Relaxed structures: MgGeO3

The amount of Fe in MgGeO3 was varied, by putting it in place of one Ge atom in cells of 60, 30 and 20 atoms. In each cell the atoms and the lattice relaxed.

MgGeO3 (Cmcm), relaxed in PBEsol (our DFT code):
{"group": "Cmcm", "cell": {"a": 2.82, "b": 9.37, "c": 6.945}, "sites": [["Ge", "4a", 0, 0, 0], ["Mg", "4c", 0, 0.2602, 0.75], ["O", "4c", 0, 0.0834, 0.25], ["O", "8f", 0, 0.3682, 0.0594]]}

MgGeO3 (Cmcm), relaxed in LDA+U (VASP):
{"group": "Cmcm", "cell": {"a": 2.795, "b": 9.263, "c": 6.874}, "sites": [["Ge", "4a", 0, 0, 0], ["Mg", "4c", 0, 0.259, 0.75], ["O", "4c", 0, 0.084, 0.25], ["O", "8f", 0, 0.3675, 0.0602]]}

MgGeO3 (Cmcm), relaxed in MS1 (VASP):
{"group": "Cmcm", "cell": {"a": 2.814, "b": 9.391, "c": 6.932}, "sites": [["Ge", "4a", 0, 0, 0], ["Mg", "4c", 0, 0.2604, 0.75], ["O", "4c", 0, 0.0837, 0.25], ["O", "8f", 0, 0.3691, 0.0598]]}

MgGeO3 (Cmcm), relaxed in LC-ωPBE (our DFT code):
{"group": "Cmcm", "cell": {"a": 2.794, "b": 9.31, "c": 6.897}, "sites": [["Ge", "4a", 0, 0, 0], ["Mg", "4c", 0, 0.2599, 0.75], ["O", "4c", 0, 0.0818, 0.25], ["O", "8f", 0, 0.3701, 0.0597]]}

Fe substituting for Ge in MgGeO3 (Cmcm), 8.33% Fe, spin-polarized, relaxed in PBEsol (our DFT code):
{"group": "C2/m", "cell": {"a": 16.719, "b": 8.459, "c": 9.346, "beta": 123.91}, "sites": [["Fe", "2a", 0, 0, 0], ["Ge", "2d", 0, 0.5, 0.5], ["Ge", "4g", 0, 0.3331, 0], ["Ge", "4h", 0, 0.1673, 0.5], ["Ge", "4i", 0.2496, 0, 0.2515], ["Ge", "8j", 0.2497, 0.1662, 0.7496], ["Mg", "4i", 0.1167, 0, 0.3731], ["Mg", "4i", 0.1253, 0.5, 0.8849], ["Mg", "8j", 0.1246, 0.1661, 0.8863], ["Mg", "8j", 0.1268, 0.3336, 0.386], ["O", "4i", 0.0293, 0, 0.662], ["O", "4i", 0.0295, 0.5, 0.1616], ["O", "4i", 0.1233, 0, 0.0434], ["O", "4i", 0.1252, 0.5, 0.541], ["O", "4i", 0.219, 0, 0.8515], ["O", "4i", 0.2196, 0.5, 0.3506], ["O", "8j", 0.0295, 0.1662, 0.1589], ["O", "8j", 0.0301, 0.3332, 0.662], ["O", "8j", 0.1247, 0.1663, 0.5405], ["O", "8j", 0.1257, 0.3336, 0.0416], ["O", "8j", 0.2197, 0.1674, 0.3522], ["O", "8j", 0.2209, 0.3346, 0.8522]]}

Fe substituting for Ge in MgGeO3 (Cmcm), 8.33% Fe, spin-polarized, relaxed in r2SCAN (our DFT code) (doubtful):
{"group": "C2/m", "cell": {"a": 16.694, "b": 8.443, "c": 9.349, "beta": 123.98}, "sites": [["Fe", "2a", 0, 0, 0], ["Ge", "2d", 0, 0.5, 0.5], ["Ge", "4g", 0, 0.3337, 0], ["Ge", "4h", 0, 0.1671, 0.5], ["Ge", "4i", 0.2486, 0.5, 0.7458], ["Ge", "8j", 0.2498, 0.1667, 0.7499], ["Mg", "4i", 0.1235, 0, 0.3827], ["Mg", "4i", 0.128, 0.5, 0.8881], ["Mg", "8j", 0.1214, 0.167, 0.8824], ["Mg", "8j", 0.1231, 0.3331, 0.3815], ["O", "4i", 0.0293, 0, 0.6608], ["O", "4i", 0.0296, 0.5, 0.1601], ["O", "4i", 0.1225, 0, 0.0423], ["O", "4i", 0.1243, 0.5, 0.5392], ["O", "4i", 0.2191, 0, 0.8506], ["O", "4i", 0.2201, 0.5, 0.3502], ["O", "8j", 0.0306, 0.1739, 0.1653], ["O", "8j", 0.031, 0.3335, 0.6609], ["O", "8j", 0.1249, 0.1669, 0.5419], ["O", "8j", 0.1257, 0.3334, 0.0422], ["O", "8j", 0.22, 0.1663, 0.351], ["O", "8j", 0.2211, 0.3357, 0.8512]]}

Fe substituting for Ge in MgGeO3 (Cmcm), 8.33% Fe, spin-polarized, relaxed in HSE06 (our DFT code) (doubtful: the run may have ended in a false, metastable or unconverged electronic or spin state):
{"group": "C2/m", "cell": {"a": 16.657, "b": 8.413, "c": 9.322, "beta": 123.86}, "sites": [["Fe", "2a", 0, 0, 0], ["Ge", "2d", 0, 0.5, 0.5], ["Ge", "4g", 0, 0.3332, 0], ["Ge", "4h", 0, 0.1675, 0.5], ["Ge", "4i", 0.2499, 0, 0.2519], ["Ge", "8j", 0.2497, 0.1662, 0.75], ["Mg", "4i", 0.1168, 0, 0.3747], ["Mg", "4i", 0.125, 0.5, 0.8851], ["Mg", "8j", 0.1238, 0.1664, 0.8859], ["Mg", "8j", 0.1276, 0.3336, 0.3874], ["O", "4i", 0.0293, 0, 0.6603], ["O", "4i", 0.0296, 0.5, 0.16], ["O", "4i", 0.1231, 0, 0.0434], ["O", "4i", 0.1252, 0.5, 0.5414], ["O", "4i", 0.2187, 0, 0.8497], ["O", "4i", 0.2193, 0.5, 0.3486], ["O", "8j", 0.0293, 0.1667, 0.1585], ["O", "8j", 0.0303, 0.3333, 0.6605], ["O", "8j", 0.1248, 0.1664, 0.5414], ["O", "8j", 0.1256, 0.3336, 0.0422], ["O", "8j", 0.2196, 0.1674, 0.3505], ["O", "8j", 0.2207, 0.3347, 0.8504]]}

Fe substituting for Ge in MgGeO3 (Cmcm), 8.33% Fe, spin-polarized, relaxed in LC-ωPBE (our DFT code) (doubtful: the run may have ended in a false, metastable or unconverged electronic or spin state):
{"group": "C2/m", "cell": {"a": 16.594, "b": 8.381, "c": 9.293, "beta": 123.86}, "sites": [["Fe", "2a", 0, 0, 0], ["Ge", "2d", 0, 0.5, 0.5], ["Ge", "4g", 0, 0.3331, 0], ["Ge", "4h", 0, 0.1672, 0.5], ["Ge", "4i", 0.2499, 0, 0.2517], ["Ge", "8j", 0.2497, 0.1663, 0.7499], ["Mg", "4i", 0.1186, 0, 0.3757], ["Mg", "4i", 0.1256, 0.5, 0.885], ["Mg", "8j", 0.1235, 0.1664, 0.8848], ["Mg", "8j", 0.1267, 0.3336, 0.3857], ["O", "4i", 0.0292, 0, 0.6599], ["O", "4i", 0.0296, 0.5, 0.1597], ["O", "4i", 0.1229, 0, 0.0443], ["O", "4i", 0.1252, 0.5, 0.5426], ["O", "4i", 0.2189, 0, 0.8495], ["O", "4i", 0.2196, 0.5, 0.349], ["O", "8j", 0.029, 0.1665, 0.1578], ["O", "8j", 0.03, 0.3332, 0.6601], ["O", "8j", 0.1249, 0.1666, 0.5426], ["O", "8j", 0.1256, 0.3337, 0.0435], ["O", "8j", 0.2195, 0.1671, 0.3501], ["O", "8j", 0.2208, 0.3347, 0.8502]]}

Fe substituting for Ge in MgGeO3 (Cmcm), 16.7% Fe, spin-polarized, relaxed in PBEsol (our DFT code):
{"group": "C2/m", "cell": {"a": 9.323, "b": 8.456, "c": 6.93, "beta": 90.15}, "sites": [["Fe", "2a", 0, 0, 0], ["Ge", "2c", 0, 0, 0.5], ["Ge", "4g", 0, 0.3324, 0], ["Ge", "4h", 0, 0.3343, 0.5], ["Mg", "4i", 0.2442, 0.5, 0.2341], ["Mg", "8j", 0.2393, 0.1659, 0.253], ["O", "4i", 0.0807, 0, 0.2471], ["O", "4i", 0.1317, 0.5, 0.5632], ["O", "4i", 0.133, 0.5, 0.9418], ["O", "8j", 0.0848, 0.3339, 0.2507], ["O", "8j", 0.1297, 0.1664, 0.9404], ["O", "8j", 0.132, 0.1662, 0.5594]]}

Fe substituting for Ge in MgGeO3 (Cmcm), 16.7% Fe, spin-polarized, relaxed in r2SCAN (our DFT code) (doubtful):
{"group": "C2/m", "cell": {"a": 9.357, "b": 8.461, "c": 6.912, "beta": 90.13}, "sites": [["Fe", "2a", 0, 0, 0], ["Ge", "2c", 0, 0, 0.5], ["Ge", "4g", 0, 0.3333, 0], ["Ge", "4h", 0, 0.3334, 0.5], ["Mg", "4i", 0.2405, 0.5, 0.2508], ["Mg", "8j", 0.2403, 0.1671, 0.2411], ["O", "4i", 0.0819, 0, 0.2444], ["O", "4i", 0.1306, 0.5, 0.5615], ["O", "4i", 0.1312, 0.5, 0.9423], ["O", "8j", 0.0833, 0.3331, 0.2509], ["O", "8j", 0.1303, 0.1643, 0.5578], ["O", "8j", 0.1336, 0.1735, 0.9367]]}

Fe substituting for Ge in MgGeO3 (Cmcm), 16.7% Fe, spin-polarized, relaxed in HSE06 (our DFT code) (doubtful: the run may have ended in a false, metastable or unconverged electronic or spin state):
{"group": "C2/m", "cell": {"a": 9.305, "b": 8.41, "c": 6.908, "beta": 90.42}, "sites": [["Fe", "2a", 0, 0, 0], ["Ge", "2c", 0, 0, 0.5], ["Ge", "4g", 0, 0.3324, 0], ["Ge", "4h", 0, 0.3342, 0.5], ["Mg", "4i", 0.2425, 0.5, 0.2334], ["Mg", "8j", 0.2388, 0.1662, 0.2528], ["O", "4i", 0.0807, 0, 0.2468], ["O", "4i", 0.1301, 0.5, 0.5645], ["O", "4i", 0.1312, 0.5, 0.9426], ["O", "8j", 0.0838, 0.3338, 0.251], ["O", "8j", 0.1293, 0.1668, 0.9411], ["O", "8j", 0.1304, 0.166, 0.5598]]}

Fe substituting for Ge in MgGeO3 (Cmcm), 16.7% Fe, spin-polarized, relaxed in LC-ωPBE (our DFT code) (doubtful: the run may have ended in a false, metastable or unconverged electronic or spin state):
{"group": "C2/m", "cell": {"a": 9.279, "b": 8.378, "c": 6.881, "beta": 90.37}, "sites": [["Fe", "2a", 0, 0, 0], ["Ge", "2c", 0, 0, 0.5], ["Ge", "4g", 0, 0.3325, 0], ["Ge", "4h", 0, 0.3341, 0.5], ["Mg", "4i", 0.2432, 0.5, 0.2378], ["Mg", "8j", 0.2395, 0.1662, 0.2505], ["O", "4i", 0.0793, 0, 0.246], ["O", "4i", 0.13, 0.5, 0.5633], ["O", "4i", 0.1308, 0.5, 0.942], ["O", "8j", 0.0826, 0.3337, 0.2509], ["O", "8j", 0.1289, 0.1665, 0.9414], ["O", "8j", 0.1301, 0.1658, 0.5596]]}

Fe substituting for Ge in MgGeO3 (Cmcm), 25% Fe, spin-polarized, relaxed in PBEsol (our DFT code):
{"group": "P-1", "cell": {"a": 4.857, "b": 5.637, "c": 7.476, "alpha": 67.9, "beta": 83.59, "gamma": 73.3}, "sites": [["Fe", "1a", 0, 0, 0], ["Ge", "1c", 0, 0.5, 0], ["Ge", "2i", 0.0062, 0.7465, 0.4995], ["Mg", "2i", 0.4791, 0.7624, 0.7396], ["Mg", "2i", 0.4856, 0.2438, 0.7713], ["O", "2i", 0.1616, 0.0843, 0.753], ["O", "2i", 0.172, 0.582, 0.7488], ["O", "2i", 0.2592, 0.6576, 0.0584], ["O", "2i", 0.2618, 0.1543, 0.0596], ["O", "2i", 0.2634, 0.462, 0.4376], ["O", "2i", 0.2637, 0.9676, 0.44]]}

Fe substituting for Ge in MgGeO3 (Cmcm), 25% Fe, spin-polarized, relaxed in LDA+U (VASP) (doubtful):
{"group": "P-1", "cell": {"a": 4.956, "b": 5.639, "c": 7.266, "alpha": 70.43, "beta": 83.71, "gamma": 70.19}, "sites": [["Fe", "1a", 0, 0, 0], ["Ge", "1c", 0, 0.5, 0], ["Ge", "2i", 0.0047, 0.7471, 0.5014], ["Mg", "2i", 0.4772, 0.7357, 0.7493], ["Mg", "2i", 0.4796, 0.2195, 0.7695], ["O", "2i", 0.1647, 0.0753, 0.7525], ["O", "2i", 0.1743, 0.5718, 0.7524], ["O", "2i", 0.2567, 0.6633, 0.0626], ["O", "2i", 0.2574, 0.4446, 0.4397], ["O", "2i", 0.2606, 0.9459, 0.4428], ["O", "2i", 0.281, 0.1705, 0.0648]]}

Fe substituting for Ge in MgGeO3 (Cmcm), 25% Fe, spin-polarized, relaxed in MS1 (VASP):
{"group": "P-1", "cell": {"a": 4.863, "b": 5.631, "c": 7.489, "alpha": 68.12, "beta": 83.69, "gamma": 73.3}, "sites": [["Fe", "1a", 0, 0, 0], ["Ge", "1c", 0, 0.5, 0], ["Ge", "2i", 0.0076, 0.7457, 0.5005], ["Mg", "2i", 0.48, 0.7622, 0.7372], ["Mg", "2i", 0.4834, 0.2429, 0.7739], ["O", "2i", 0.1632, 0.0832, 0.7525], ["O", "2i", 0.1716, 0.5824, 0.749], ["O", "2i", 0.2582, 0.6541, 0.06], ["O", "2i", 0.2603, 0.4617, 0.4379], ["O", "2i", 0.2623, 0.9664, 0.4405], ["O", "2i", 0.2634, 0.1563, 0.0598]]}

Fe substituting for Ge in MgGeO3 (Cmcm), 25% Fe, spin-polarized, relaxed in HSE06 (our DFT code) (doubtful: the run may have ended in a false, metastable or unconverged electronic or spin state):
{"group": "P-1", "cell": {"a": 4.85, "b": 5.604, "c": 7.455, "alpha": 67.93, "beta": 84.28, "gamma": 73.35}, "sites": [["Fe", "1a", 0, 0, 0], ["Ge", "1c", 0, 0.5, 0], ["Ge", "2i", 0.0063, 0.2463, 0.4999], ["Mg", "2i", 0.4776, 0.501, 0.2613], ["Mg", "2i", 0.4832, 0.0167, 0.2274], ["O", "2i", 0.1612, 0.8373, 0.2469], ["O", "2i", 0.1696, 0.3316, 0.2511], ["O", "2i", 0.2576, 0.7146, 0.9422], ["O", "2i", 0.2599, 0.9006, 0.5629], ["O", "2i", 0.2605, 0.2142, 0.9412], ["O", "2i", 0.2606, 0.4082, 0.5602]]}

Fe substituting for Ge in MgGeO3 (Cmcm), 25% Fe, spin-polarized, relaxed in LC-ωPBE (our DFT code) (doubtful: the run may have ended in a false, metastable or unconverged electronic or spin state):
{"group": "P-1", "cell": {"a": 4.831, "b": 5.582, "c": 7.42, "alpha": 68.01, "beta": 84.38, "gamma": 73.52}, "sites": [["Fe", "1a", 0, 0, 0], ["Ge", "1c", 0, 0.5, 0], ["Ge", "2i", 0.0058, 0.2467, 0.4999], ["Mg", "2i", 0.479, 0.5036, 0.2592], ["Mg", "2i", 0.4847, 0.0163, 0.2304], ["O", "2i", 0.1584, 0.8388, 0.2465], ["O", "2i", 0.1671, 0.3328, 0.2511], ["O", "2i", 0.257, 0.7151, 0.9429], ["O", "2i", 0.2594, 0.2143, 0.9413], ["O", "2i", 0.2598, 0.9019, 0.5625], ["O", "2i", 0.26, 0.4091, 0.5601]]}
